Relaxed structures: Ga7AlN6P2

In Ga7AlN6P2, one P atom in 4 (next to 1 Al and 3 Ga) was replaced by C, Si or S. All runs used one cell of 32 atoms, in which the atoms and the lattice relaxed.

Ga7AlN6P2 (Cm), relaxed in HSE06:
{"group": "Cm", "cell": {"a": 12.437, "b": 3.338, "c": 11.534, "beta": 118.25}, "sites": [["Al", "2a", 0.4749, 0, 0.891], ["Ga", "2a", 0.0004, 0, 0.6736], ["Ga", "2a", 0.001, 0, 0.1464], ["Ga", "2a", 0.0203, 0.5, 0.4501], ["Ga", "2a", 0.2345, 0.5, 0.2246], ["Ga", "2a", 0.2481, 0.5, 0.7043], ["Ga", "2a", 0.2531, 0, 0.4662], ["Ga", "2a", 0.2646, 0, 0.9446], ["N", "2a", 0.1797, 0, 0.2703], ["N", "2a", 0.1873, 0, 0.7496], ["N", "2a", 0.1997, 0.5, 0.5188], ["N", "2a", 0.4279, 0.5, 0.7972], ["N", "2a", 0.4427, 0, 0.5671], ["N", "2a", 0.4439, 0, 0.0361], ["P", "2a", 0.1827, 0.5, 0.0047], ["P", "2a", 0.4391, 0.5, 0.3055]]}

C substituting for P (next to 1 Al and 3 Ga) in Ga7AlN6P2 (Cm), 1 in 4, relaxed in r2SCAN:
32
Lattice="6.1695 -1.6229 0.0097 0.0024 6.5008 0 0.743 -1.625 10.1381" pbc="T T T"
C 2.195 4.86 0.016
P 2.224 1.643 0.055
N 5.203 -0.026 0.363
N 5.268 3.279 0.363
Ga 5.403 -1.625 1.511
Ga 5.357 1.628 1.452
Ga 1.727 4.867 1.964
Ga 1.658 1.631 2.253
N 0.786 -0.033 2.704
N 0.75 3.283 2.681
P 3.751 1.626 3.084
P 3.726 4.878 3.052
Ga 3.999 -0.011 4.619
Ga 3.989 3.265 4.615
Ga 0.633 -0.015 4.691
Ga 0.619 3.267 4.676
N 5.829 -0.001 5.291
N 5.821 3.256 5.28
N 2.396 -0.001 5.743
N 2.383 3.255 5.729
Ga 2.534 -1.628 6.86
Ga 2.516 1.631 6.856
Ga 5.423 0.022 7.216
Ga 5.452 3.234 7.177
N 4.381 1.648 7.644
N 4.407 -1.644 7.653
N 0.986 1.646 8.119
N 1.002 4.856 8.112
Al 0.992 -0.001 9.061
Al 1.214 3.251 9.177
Ga 4.165 -1.806 9.636
Ga 4.223 1.808 9.628

C substituting for P (next to 1 Al and 3 Ga) in Ga7AlN6P2 (Cm), 1 in 4, relaxed in PBEsol:
32
Lattice="6.1673 -1.6201 0.0088 0.0027 6.4907 0 0.7412 -1.6223 10.1358" pbc="T T T"
C 2.199 4.851 0.02
P 2.224 1.643 0.059
N 5.2 -0.026 0.364
N 5.268 3.275 0.362
Ga 5.355 1.626 1.445
Ga 5.402 -1.622 1.509
Ga 1.723 4.859 1.96
Ga 1.651 1.629 2.255
N 0.784 -0.037 2.706
N 0.744 3.281 2.682
P 3.722 4.87 3.045
P 3.749 1.625 3.074
Ga 3.999 -0.01 4.621
Ga 3.988 3.26 4.617
Ga 0.633 -0.015 4.69
Ga 0.618 3.262 4.674
N 5.829 0 5.289
N 5.819 3.252 5.279
N 2.393 -0.001 5.739
N 2.38 3.25 5.725
Ga 2.534 -1.625 6.859
Ga 2.515 1.629 6.856
Ga 5.419 0.022 7.214
Ga 5.449 3.229 7.176
N 4.375 1.645 7.643
N 4.402 -1.64 7.653
N 0.984 1.645 8.113
N 1.002 4.846 8.106
Al 0.992 -0.001 9.057
Al 1.22 3.246 9.175
Ga 4.161 -1.804 9.637
Ga 4.223 1.808 9.628

C substituting for P (next to 1 Al and 3 Ga) in Ga7AlN6P2 (Cm), 1 in 4, relaxed in HSE06:
32
Lattice="6.1677 -1.6217 0.0054 0.0025 6.4965 0.0001 0.7357 -1.6237 10.1466" pbc="T T T"
C 2.199 4.857 0.017
P 2.222 1.642 0.057
N 5.205 -0.026 0.357
N 5.271 3.277 0.356
Ga 5.361 1.627 1.437
Ga 5.407 -1.624 1.498
Ga 1.717 4.864 1.959
Ga 1.644 1.63 2.254
N 0.78 -0.034 2.71
N 0.743 3.282 2.686
P 3.725 4.875 3.044
P 3.748 1.626 3.071
Ga 3.994 -0.009 4.632
Ga 3.983 3.261 4.627
Ga 0.626 -0.016 4.696
Ga 0.612 3.265 4.681
N 5.822 0 5.295
N 5.813 3.254 5.285
N 2.392 -0.001 5.746
N 2.379 3.253 5.733
Ga 2.529 -1.627 6.868
Ga 2.511 1.63 6.864
Ga 5.417 0.022 7.223
Ga 5.445 3.232 7.184
N 4.376 1.647 7.647
N 4.402 -1.642 7.658
N 0.982 1.644 8.123
N 0.999 4.853 8.116
Al 0.987 -0.001 9.067
Al 1.214 3.249 9.186
Ga 4.155 -1.804 9.642
Ga 4.214 1.806 9.633

Si substituting for P (next to 1 Al and 3 Ga) in Ga7AlN6P2 (Cm), 1 in 4, relaxed in r2SCAN:
32
Lattice="6.2946 -1.6387 0.0014 0.0003 6.5563 -0.0002 0.7447 -1.6393 10.2625" pbc="T T T"
P 2.278 1.623 0.065
Si 2.21 4.936 0.102
N 5.437 0.009 0.367
N 5.39 3.269 0.358
Ga 5.501 -1.646 1.524
Ga 5.519 1.646 1.52
Ga 1.719 1.637 2.335
Ga 1.712 4.919 2.349
N 0.744 0.013 2.813
N 0.752 3.265 2.813
P 3.841 1.636 3.113
P 3.834 4.919 3.133
Ga 4.049 0.001 4.631
Ga 4.049 3.277 4.624
Ga 0.588 0.005 4.792
Ga 0.594 3.273 4.793
N 5.907 0.004 5.335
N 5.911 3.275 5.326
N 2.425 0.002 5.802
N 2.427 3.276 5.803
Ga 2.555 1.64 6.913
Ga 2.55 4.917 6.911
Ga 5.508 -0.006 7.214
Ga 5.501 3.285 7.207
N 4.475 -1.632 7.687
N 4.486 1.632 7.69
N 0.948 1.624 8.146
N 0.937 4.933 8.142
Al 1.049 -0.001 9.136
Al 1.014 3.279 9.112
Ga 4.475 -1.679 9.664
Ga 4.435 1.677 9.667

Si substituting for P (next to 1 Al and 3 Ga) in Ga7AlN6P2 (Cm), 1 in 4, relaxed in PBEsol:
32
Lattice="6.2889 -1.635 -0.0005 0.0006 6.5422 -0.0002 0.7408 -1.6358 10.2665" pbc="T T T"
P 2.278 1.617 0.073
Si 2.206 4.929 0.112
N 5.44 0.009 0.367
N 5.392 3.262 0.356
Ga 5.501 -1.642 1.512
Ga 5.52 1.643 1.51
Ga 1.713 1.633 2.337
Ga 1.702 4.909 2.357
N 0.737 0.013 2.82
N 0.746 3.258 2.819
P 3.84 1.632 3.102
P 3.831 4.909 3.119
Ga 4.043 0 4.636
Ga 4.044 3.271 4.628
Ga 0.585 0.005 4.796
Ga 0.591 3.266 4.797
N 5.897 0.004 5.337
N 5.902 3.268 5.327
N 2.419 0.002 5.799
N 2.422 3.269 5.8
Ga 2.553 1.637 6.918
Ga 2.547 4.906 6.915
Ga 5.498 -0.006 7.217
Ga 5.49 3.279 7.21
N 4.461 -1.628 7.69
N 4.473 1.629 7.693
N 0.946 1.62 8.142
N 0.934 4.922 8.138
Al 1.054 -0.001 9.138
Al 1.016 3.272 9.11
Ga 4.472 -1.678 9.67
Ga 4.428 1.676 9.674

Si substituting for P (next to 1 Al and 3 Ga) in Ga7AlN6P2 (Cm), 1 in 4, relaxed in HSE06:
32
Lattice="6.2942 -1.6359 -0.0053 0.0005 6.5459 -0.0001 0.7337 -1.6365 10.275" pbc="T T T"
P 2.278 1.618 0.069
Si 2.201 4.932 0.109
N 5.393 3.265 0.348
N 5.443 0.008 0.357
Ga 5.504 -1.643 1.511
Ga 5.522 1.644 1.507
Ga 1.711 1.634 2.344
Ga 1.702 4.912 2.362
N 0.736 0.014 2.823
N 0.744 3.259 2.821
P 3.841 1.634 3.104
P 3.835 4.912 3.125
Ga 4.041 0.001 4.635
Ga 4.041 3.272 4.627
Ga 0.576 0.005 4.8
Ga 0.582 3.268 4.8
N 5.897 0.004 5.34
N 5.901 3.27 5.33
N 2.419 0.002 5.806
N 2.421 3.271 5.807
Ga 2.548 1.638 6.919
Ga 2.543 4.909 6.916
Ga 5.501 -0.006 7.219
Ga 5.495 3.28 7.211
N 4.468 -1.63 7.694
N 4.479 1.631 7.697
N 0.932 4.925 8.147
N 0.943 1.621 8.152
Al 1.044 -0.001 9.146
Al 1.005 3.274 9.12
Ga 4.473 -1.68 9.667
Ga 4.429 1.678 9.67

S substituting for P (next to 1 Al and 3 Ga) in Ga7AlN6P2 (Cm), 1 in 4, relaxed in r2SCAN:
32
Lattice="6.2436 -1.6659 0.0109 -0.0005 6.662 -0.0001 0.7545 -1.6657 10.222" pbc="T T T"
P 2.231 1.669 0.086
S 2.24 4.993 0.06
N 5.32 -0.011 0.357
N 5.347 3.34 0.364
Ga 5.462 -1.66 1.498
Ga 5.447 1.657 1.508
Ga 1.705 1.666 2.337
Ga 1.676 4.995 2.398
N 0.752 -0.001 2.755
N 0.75 3.331 2.753
P 3.815 1.666 3.131
P 3.813 4.995 3.102
Ga 4.02 -0.004 4.606
Ga 4.023 3.335 4.608
Ga 0.604 0.002 4.779
Ga 0.599 3.329 4.775
N 5.873 -0.004 5.319
N 5.875 3.334 5.318
N 2.41 -0.001 5.788
N 2.408 3.333 5.782
Ga 2.56 1.668 6.86
Ga 2.562 4.994 6.86
Ga 5.483 0.001 7.209
Ga 5.489 3.329 7.209
N 4.471 -1.676 7.684
N 4.468 1.676 7.684
N 0.995 1.675 8.155
N 1.001 4.987 8.153
Al 1.036 -0.001 9.102
Al 1.02 3.333 9.094
Ga 4.376 -1.616 9.632
Ga 4.388 1.615 9.634

S substituting for P (next to 1 Al and 3 Ga) in Ga7AlN6P2 (Cm), 1 in 4, relaxed in PBEsol:
32
Lattice="6.2363 -1.6634 0.0086 -0.0004 6.6522 0 0.7498 -1.6631 10.2184" pbc="T T T"
P 2.224 1.668 0.096
S 2.239 4.985 0.069
N 5.319 -0.011 0.357
N 5.347 3.334 0.366
Ga 5.458 -1.657 1.491
Ga 5.441 1.655 1.499
Ga 1.699 1.664 2.344
Ga 1.673 4.988 2.397
N 0.745 -0.001 2.759
N 0.742 3.326 2.756
P 3.812 1.664 3.122
P 3.811 4.988 3.094
Ga 4.013 -0.004 4.603
Ga 4.016 3.33 4.605
Ga 0.599 0.001 4.778
Ga 0.594 3.325 4.773
N 5.863 -0.004 5.315
N 5.866 3.329 5.315
N 2.403 -0.001 5.78
N 2.401 3.328 5.774
Ga 2.556 1.665 6.855
Ga 2.558 4.987 6.856
Ga 5.472 0.002 7.206
Ga 5.479 3.324 7.207
N 4.46 -1.674 7.68
N 4.456 1.673 7.679
N 0.993 1.673 8.145
N 1 4.98 8.144
Al 1.034 -0.001 9.093
Al 1.021 3.328 9.088
Ga 4.368 -1.613 9.631
Ga 4.382 1.612 9.632

S substituting for P (next to 1 Al and 3 Ga) in Ga7AlN6P2 (Cm), 1 in 4, relaxed in HSE06:
32
Lattice="6.2439 -1.6649 0.0084 -0.0003 6.6586 -0.0003 0.7503 -1.6651 10.2328" pbc="T T T"
P 2.233 1.669 0.089
S 2.24 4.991 0.065
N 5.327 -0.011 0.353
N 5.353 3.339 0.36
Ga 5.464 -1.658 1.491
Ga 5.448 1.657 1.5
Ga 1.696 1.665 2.345
Ga 1.668 4.991 2.406
N 0.744 -0.002 2.758
N 0.742 3.329 2.757
P 3.813 1.665 3.127
P 3.812 4.992 3.099
Ga 4.016 -0.004 4.614
Ga 4.019 3.333 4.616
Ga 0.598 0.002 4.785
Ga 0.593 3.327 4.781
N 5.868 -0.003 5.325
N 5.871 3.333 5.324
N 2.407 -0.002 5.791
N 2.405 3.33 5.785
Ga 2.559 1.666 6.865
Ga 2.561 4.991 6.865
Ga 5.482 0.002 7.216
Ga 5.488 3.328 7.217
N 4.473 -1.674 7.693
N 4.469 1.675 7.695
N 0.995 1.674 8.161
N 1.002 4.984 8.16
Al 1.035 -0.002 9.107
Al 1.016 3.331 9.099
Ga 4.378 -1.617 9.637
Ga 4.389 1.618 9.64
